Computed properties of Sn5Pb2Si3 (R3m)

Sn5Pb2Si3 was derived from Sn5Ge2Si3 (R3m; itself made from Si by substitution) by replacing Ge by Pb.

How was it computed?
Structure relaxed by PBEsol in our DFT code. Relaxed separately: the hybrid HSE06 (our DFT code).

Computing times, on virtual CPUs of a shared AMD EPYC server
Method | k-points | One run
PBEsol (our DFT code) | 8×8×8 | 2.4 min on 1 CPU
MN15-L (VASP) | 8×8×8 | not given
r2SCAN (our DFT code) | 8×8×8 | 2 min on 1 CPU
HSE06 (our DFT code) | 8×8×8 | 1.8 min on 16 CPUs
One run is the wall time to compute the 10-atom cell from scratch, at fixed geometry with those k-points, plus any analysis of its bands, orbitals and charges, which differs between methods.

An atom moved by 0.9 Å as the cell relaxed, so its bonds may not be those that it was built with. The cell's proportions changed by 22% as it relaxed. A machine-learned potential finds that this structure, once disturbed, distorts and gains at least 47 meV per atom. HSE06 tends to make a metal's bands too wide and its moments too large, so a GGA is often nearer to measurement. The density of states is a broadened average over interpolated bands, and can be 20% or more from the value at the Fermi level itself.

Where are the atoms?
The crystal is trigonal (R3m). Its primitive cell in POSCAR format:
Sn5Pb2Si3
1.0
-4.0852 0 0
2.0426 -3.5379 0
2.0426 1.1793 20.9075
Si Pb Sn
3 2 5
Direct
0.8796 0.9398 0.8193
0.3151 0.1576 0.4727
0.0037 0.5019 0.5056
0.6731 0.3366 0.0097
0.418 0.709 0.127
0.5776 0.2888 0.8664
0.0864 0.5432 0.6296
0.798 0.899 0.697
0.5161 0.7581 0.2742
0.2324 0.1162 0.3486

What does the calculation predict?
Formation energy (eV/atom): PBEsol gives 0.257, HSE06 gives 0.294
Volume per atom (Å³): PBEsol gives 30.22, HSE06 gives 30.89
Density of states at E_F (states/eV per atom): PBEsol gives 0.34, HSE06 gives 0.27
Highest phonon at Γ (cm⁻¹): PBEsol gives 417

It has no band gap in PBEsol, and the states at the Fermi level are mainly Sn p and Pb p. It has none in HSE06 either. Local-orbital LDA in the program CP2K has no result, as it relaxes the crystal to another structure. The machine-learned potential PET-OMAD-S has no result, as it relaxes the crystal to another structure.

What is known of its stability?
At 0 K, PBEsol finds a vibration that is very soft or unstable. In PBEsol it is unstable against its elements.